Relaxed structures: Sc4InN5

In Sc4InN5, one In atom in 5 was replaced by Cd or Pb. All runs used one cell of 50 atoms, in which the atoms and the lattice relaxed.

Sc4InN5 (I4/mmm), relaxed in r2SCAN (VASP):
{"group": "I4/mmm", "cell": {"a": 3.208, "c": 22.792}, "sites": [["In", "2a", 0, 0, 0], ["N", "2b", 0, 0, 0.5], ["N", "4e", 0, 0, 0.1034], ["N", "4e", 0, 0, 0.2995], ["Sc", "4e", 0, 0, 0.2008], ["Sc", "4e", 0, 0, 0.3983]]}

Cd substituting for In in Sc4InN5 (I4/mmm), 1 in 5, spin-polarized, relaxed in r2SCAN (VASP):
{"group": "I4/m", "cell": {"a": 7.168, "c": 22.895}, "sites": [["Cd", "2a", 0, 0, 0], ["In", "8h", 0.1039, 0.3001, 0.5], ["N", "2b", 0, 0, 0.5], ["N", "4e", 0, 0, 0.1062], ["N", "4e", 0, 0, 0.2998], ["N", "8h", 0.1038, 0.3095, 0], ["N", "16i", 0.1001, 0.3006, 0.2008], ["N", "16i", 0.1015, 0.2999, 0.396], ["Sc", "4e", 0, 0, 0.201], ["Sc", "4e", 0, 0, 0.3982], ["Sc", "16i", 0.0994, 0.2986, 0.1016], ["Sc", "16i", 0.1001, 0.3002, 0.2993]]}

Cd substituting for In in Sc4InN5 (I4/mmm), 1 in 5, spin-polarized, relaxed in PBEsol (VASP):
{"group": "I4/m", "cell": {"a": 7.114, "c": 22.753}, "sites": [["Cd", "2a", 0, 0, 0], ["In", "8h", 0.1041, 0.3, 0.5], ["N", "2b", 0, 0, 0.5], ["N", "4e", 0, 0, 0.1065], ["N", "4e", 0, 0, 0.2997], ["N", "8h", 0.1035, 0.3092, 0], ["N", "16i", 0.1001, 0.3005, 0.2009], ["N", "16i", 0.1015, 0.2999, 0.3955], ["Sc", "4e", 0, 0, 0.2012], ["Sc", "4e", 0, 0, 0.3979], ["Sc", "16i", 0.0994, 0.2986, 0.1019], ["Sc", "16i", 0.1, 0.3003, 0.2992]]}

Pb substituting for In in Sc4InN5 (I4/mmm), 1 in 5, relaxed in r2SCAN (VASP):
{"group": "I4/m", "cell": {"a": 7.189, "c": 22.844}, "sites": [["In", "8h", 0.0998, 0.2982, 0.5], ["N", "2b", 0, 0, 0.5], ["N", "4e", 0, 0, 0.1043], ["N", "4e", 0, 0, 0.2994], ["N", "8h", 0.1004, 0.3021, 0], ["N", "16i", 0.1, 0.3001, 0.3967], ["N", "16i", 0.1001, 0.3002, 0.2006], ["Pb", "2a", 0, 0, 0], ["Sc", "4e", 0, 0, 0.2015], ["Sc", "4e", 0, 0, 0.3976], ["Sc", "16i", 0.1, 0.2998, 0.2989], ["Sc", "16i", 0.1006, 0.3017, 0.1034]]}

Pb substituting for In in Sc4InN5 (I4/mmm), 1 in 5, relaxed in PBEsol (VASP):
{"group": "I4/m", "cell": {"a": 7.134, "c": 22.69}, "sites": [["In", "8h", 0.0996, 0.2982, 0.5], ["N", "2b", 0, 0, 0.5], ["N", "4e", 0, 0, 0.1044], ["N", "4e", 0, 0, 0.2993], ["N", "8h", 0.0999, 0.3011, 0], ["N", "16i", 0.0997, 0.3001, 0.3964], ["N", "16i", 0.1001, 0.3001, 0.2006], ["Pb", "2a", 0, 0, 0], ["Sc", "4e", 0, 0, 0.2015], ["Sc", "4e", 0, 0, 0.3972], ["Sc", "16i", 0.1, 0.2997, 0.2988], ["Sc", "16i", 0.1006, 0.3018, 0.1038]]}
